Relaxed structures: MgCdTe2

Biaxial strain was applied to MgCdTe2 in the (001) plane. Positive strain is tensile. The atoms and the rest of the lattice relaxed, so that the only stress is the imposed one.

MgCdTe2 (P-4m2), relaxed in SG4 (VASP):
{"group": "P-4m2", "cell": {"a": 4.579, "c": 6.433}, "sites": [["Cd", "1c", 0.5, 0.5, 0.5], ["Mg", "1a", 0, 0, 0], ["Te", "2g", 0, 0.5, 0.2457]]}

MgCdTe2 (P-4m2), relaxed in r2SCANh (VASP):
{"group": "P-4m2", "cell": {"a": 4.598, "c": 6.48}, "sites": [["Cd", "1c", 0.5, 0.5, 0.5], ["Mg", "1a", 0, 0, 0], ["Te", "2g", 0, 0.5, 0.2439]]}

MgCdTe2 (P-4m2), relaxed in PBEsol+D3 (SIESTA):
{"group": "P-4m2", "cell": {"a": 4.555, "c": 6.395}, "sites": [["Cd", "1c", 0.5, 0.5, 0.5], ["Mg", "1a", 0, 0, 0], ["Te", "2g", 0, 0.5, 0.2462]]}

MgCdTe2 (P-4m2), -1.2% biaxial strain in the (001) plane, relaxed in r2SCAN (VASP):
{"group": "P-4m2", "cell": {"a": 4.556, "c": 6.587}, "sites": [["Cd", "1c", 0.5, 0.5, 0.5], ["Mg", "1a", 0, 0, 0], ["Te", "2g", 0, 0.5, 0.244]]}

MgCdTe2 (P-4m2), -1.2% biaxial strain in the (001) plane, relaxed in PBEsol (Quantum ESPRESSO):
{"group": "P-4m2", "cell": {"a": 4.53, "c": 6.545}, "sites": [["Cd", "1c", 0.5, 0.5, 0.5], ["Mg", "1a", 0, 0, 0], ["Te", "2g", 0, 0.5, 0.246]]}

MgCdTe2 (P-4m2), -1.2% biaxial strain in the (001) plane, relaxed in SG4 (VASP):
{"group": "P-4m2", "cell": {"a": 4.524, "c": 6.541}, "sites": [["Cd", "1c", 0.5, 0.5, 0.5], ["Mg", "1a", 0, 0, 0], ["Te", "2g", 0, 0.5, 0.246]]}

MgCdTe2 (P-4m2), -1.2% biaxial strain in the (001) plane, relaxed in AM05 (VASP):
{"group": "P-4m2", "cell": {"a": 4.547, "c": 6.573}, "sites": [["Cd", "1c", 0.5, 0.5, 0.5], ["Mg", "1a", 0, 0, 0], ["Te", "2g", 0, 0.5, 0.2465]]}

MgCdTe2 (P-4m2), -1.2% biaxial strain in the (001) plane, relaxed in LAK (VASP):
{"group": "P-4m2", "cell": {"a": 4.627, "c": 6.68}, "sites": [["Cd", "1c", 0.5, 0.5, 0.5], ["Mg", "1a", 0, 0, 0], ["Te", "2g", 0, 0.5, 0.241]]}

MgCdTe2 (P-4m2), -1.2% biaxial strain in the (001) plane, relaxed in HSE06 (VASP):
{"group": "P-4m2", "cell": {"a": 4.555, "c": 6.591}, "sites": [["Cd", "1c", 0.5, 0.5, 0.5], ["Mg", "1a", 0, 0, 0], ["Te", "2g", 0, 0.5, 0.2441]]}

MgCdTe2 (P-4m2), -1.2% biaxial strain in the (001) plane, relaxed in PBEsol+D3 (SIESTA):
{"group": "P-4m2", "cell": {"a": 4.5, "c": 6.511}, "sites": [["Cd", "1c", 0.5, 0.5, 0.5], ["Mg", "1a", 0, 0, 0], ["Te", "2g", 0, 0.5, 0.2465]]}

MgCdTe2 (P-4m2), +1.2% biaxial strain in the (001) plane, relaxed in r2SCAN (VASP):
{"group": "P-4m2", "cell": {"a": 4.667, "c": 6.375}, "sites": [["Cd", "1c", 0.5, 0.5, 0.5], ["Mg", "1a", 0, 0, 0], ["Te", "2g", 0, 0.5, 0.2434]]}

MgCdTe2 (P-4m2), +1.2% biaxial strain in the (001) plane, relaxed in PBEsol (Quantum ESPRESSO):
{"group": "P-4m2", "cell": {"a": 4.64, "c": 6.33}, "sites": [["Cd", "1c", 0.5, 0.5, 0.5], ["Mg", "1a", 0, 0, 0], ["Te", "2g", 0, 0.5, 0.2455]]}

MgCdTe2 (P-4m2), +1.2% biaxial strain in the (001) plane, relaxed in SG4 (VASP):
{"group": "P-4m2", "cell": {"a": 4.634, "c": 6.322}, "sites": [["Cd", "1c", 0.5, 0.5, 0.5], ["Mg", "1a", 0, 0, 0], ["Te", "2g", 0, 0.5, 0.2454]]}

MgCdTe2 (P-4m2), +1.2% biaxial strain in the (001) plane, relaxed in AM05 (VASP):
{"group": "P-4m2", "cell": {"a": 4.657, "c": 6.367}, "sites": [["Cd", "1c", 0.5, 0.5, 0.5], ["Mg", "1a", 0, 0, 0], ["Te", "2g", 0, 0.5, 0.246]]}

MgCdTe2 (P-4m2), +1.2% biaxial strain in the (001) plane, relaxed in LAK (VASP):
{"group": "P-4m2", "cell": {"a": 4.74, "c": 6.47}, "sites": [["Cd", "1c", 0.5, 0.5, 0.5], ["Mg", "1a", 0, 0, 0], ["Te", "2g", 0, 0.5, 0.2404]]}

MgCdTe2 (P-4m2), +1.2% biaxial strain in the (001) plane, relaxed in HSE06 (VASP):
{"group": "P-4m2", "cell": {"a": 4.665, "c": 6.386}, "sites": [["Cd", "1c", 0.5, 0.5, 0.5], ["Mg", "1a", 0, 0, 0], ["Te", "2g", 0, 0.5, 0.2436]]}

MgCdTe2 (P-4m2), +1.2% biaxial strain in the (001) plane, relaxed in PBEsol+D3 (SIESTA):
{"group": "P-4m2", "cell": {"a": 4.61, "c": 6.275}, "sites": [["Cd", "1c", 0.5, 0.5, 0.5], ["Mg", "1a", 0, 0, 0], ["Te", "2g", 0, 0.5, 0.246]]}

MgCdTe2 (P-4m2), +2.4% biaxial strain in the (001) plane, relaxed in r2SCAN (VASP):
{"group": "P-4m2", "cell": {"a": 4.722, "c": 6.264}, "sites": [["Cd", "1c", 0.5, 0.5, 0.5], ["Mg", "1a", 0, 0, 0], ["Te", "2g", 0, 0.5, 0.2431]]}

MgCdTe2 (P-4m2), +2.4% biaxial strain in the (001) plane, relaxed in PBEsol (Quantum ESPRESSO):
{"group": "P-4m2", "cell": {"a": 4.695, "c": 6.217}, "sites": [["Cd", "1c", 0.5, 0.5, 0.5], ["Mg", "1a", 0, 0, 0], ["Te", "2g", 0, 0.5, 0.2451]]}

MgCdTe2 (P-4m2), +2.4% biaxial strain in the (001) plane, relaxed in SG4 (VASP):
{"group": "P-4m2", "cell": {"a": 4.689, "c": 6.206}, "sites": [["Cd", "1c", 0.5, 0.5, 0.5], ["Mg", "1a", 0, 0, 0], ["Te", "2g", 0, 0.5, 0.245]]}

MgCdTe2 (P-4m2), +2.4% biaxial strain in the (001) plane, relaxed in AM05 (VASP):
{"group": "P-4m2", "cell": {"a": 4.713, "c": 6.26}, "sites": [["Cd", "1c", 0.5, 0.5, 0.5], ["Mg", "1a", 0, 0, 0], ["Te", "2g", 0, 0.5, 0.2456]]}

MgCdTe2 (P-4m2), +2.4% biaxial strain in the (001) plane, relaxed in LAK (VASP):
{"group": "P-4m2", "cell": {"a": 4.796, "c": 6.364}, "sites": [["Cd", "1c", 0.5, 0.5, 0.5], ["Mg", "1a", 0, 0, 0], ["Te", "2g", 0, 0.5, 0.24]]}

MgCdTe2 (P-4m2), +2.4% biaxial strain in the (001) plane, relaxed in HSE06 (VASP):
{"group": "P-4m2", "cell": {"a": 4.721, "c": 6.278}, "sites": [["Cd", "1c", 0.5, 0.5, 0.5], ["Mg", "1a", 0, 0, 0], ["Te", "2g", 0, 0.5, 0.2433]]}

MgCdTe2 (P-4m2), +2.4% biaxial strain in the (001) plane, relaxed in r2SCANh (VASP):
{"group": "P-4m2", "cell": {"a": 4.709, "c": 6.263}, "sites": [["Cd", "1c", 0.5, 0.5, 0.5], ["Mg", "1a", 0, 0, 0], ["Te", "2g", 0, 0.5, 0.2433]]}

MgCdTe2 (P-4m2), +2.4% biaxial strain in the (001) plane, relaxed in PBEsol+D3 (SIESTA):
{"group": "P-4m2", "cell": {"a": 4.664, "c": 6.155}, "sites": [["Cd", "1c", 0.5, 0.5, 0.5], ["Mg", "1a", 0, 0, 0], ["Te", "2g", 0, 0.5, 0.2457]]}

MgCdTe2 (P-4m2), +2.4% biaxial strain in the (001) plane, other dimensions held, relaxed in r2SCAN (VASP):
{"group": "P-4m2", "cell": {"a": 4.722, "c": 6.483}, "sites": [["Cd", "1c", 0.5, 0.5, 0.5], ["Mg", "1a", 0, 0, 0], ["Te", "2g", 0, 0.5, 0.2441]]}

MgCdTe2 (P-4m2), +2.4% biaxial strain in the (001) plane, other dimensions held, relaxed in PBEsol (Quantum ESPRESSO):
{"group": "P-4m2", "cell": {"a": 4.695, "c": 6.439}, "sites": [["Cd", "1c", 0.5, 0.5, 0.5], ["Mg", "1a", 0, 0, 0], ["Te", "2g", 0, 0.5, 0.2464]]}

MgCdTe2 (P-4m2), +2.4% biaxial strain in the (001) plane, other dimensions held, relaxed in SG4 (VASP):
{"group": "P-4m2", "cell": {"a": 4.689, "c": 6.433}, "sites": [["Cd", "1c", 0.5, 0.5, 0.5], ["Mg", "1a", 0, 0, 0], ["Te", "2g", 0, 0.5, 0.2462]]}

MgCdTe2 (P-4m2), +2.4% biaxial strain in the (001) plane, other dimensions held, relaxed in AM05 (VASP):
{"group": "P-4m2", "cell": {"a": 4.713, "c": 6.471}, "sites": [["Cd", "1c", 0.5, 0.5, 0.5], ["Mg", "1a", 0, 0, 0], ["Te", "2g", 0, 0.5, 0.2466]]}

MgCdTe2 (P-4m2), +2.4% biaxial strain in the (001) plane, other dimensions held, relaxed in LAK (VASP):
{"group": "P-4m2", "cell": {"a": 4.796, "c": 6.58}, "sites": [["Cd", "1c", 0.5, 0.5, 0.5], ["Mg", "1a", 0, 0, 0], ["Te", "2g", 0, 0.5, 0.2409]]}

MgCdTe2 (P-4m2), +2.4% biaxial strain in the (001) plane, other dimensions held, relaxed in HSE06 (VASP):
{"group": "P-4m2", "cell": {"a": 4.721, "c": 6.489}, "sites": [["Cd", "1c", 0.5, 0.5, 0.5], ["Mg", "1a", 0, 0, 0], ["Te", "2g", 0, 0.5, 0.2443]]}

MgCdTe2 (P-4m2), +2.4% biaxial strain in the (001) plane, other dimensions held, relaxed in PBEsol+D3 (SIESTA):
{"group": "P-4m2", "cell": {"a": 4.664, "c": 6.395}, "sites": [["Cd", "1c", 0.5, 0.5, 0.5], ["Mg", "1a", 0, 0, 0], ["Te", "2g", 0, 0.5, 0.247]]}
